Relaxed structures: BaF2

In BaF2, one Ba atom in 8 was replaced by Y or La. All runs used one cell of 24 atoms, in which the atoms and the lattice relaxed.

Y substituting for Ba in BaF2 (Fm-3m), 1 in 8, spin-polarized, relaxed in PBEsol (VASP):
{"group": "Fm-3m", "cell": {"a": 12.187}, "sites": [["Ba", "4b", 0, 0, 0.5], ["Ba", "24d", 0, 0.25, 0.25], ["F", "32f", 0.1096, 0.1096, 0.1096], ["F", "32f", 0.124, 0.124, 0.376], ["Y", "4a", 0, 0, 0]]}

La substituting for Ba in BaF2 (Fm-3m), 1 in 8, spin-polarized, relaxed in PBEsol (VASP):
{"group": "Fm-3m", "cell": {"a": 12.282}, "sites": [["Ba", "4b", 0, 0, 0.5], ["Ba", "24d", 0, 0.25, 0.25], ["F", "32f", 0.1141, 0.1141, 0.1141], ["F", "32f", 0.1238, 0.1238, 0.3762], ["La", "4a", 0, 0, 0]]}
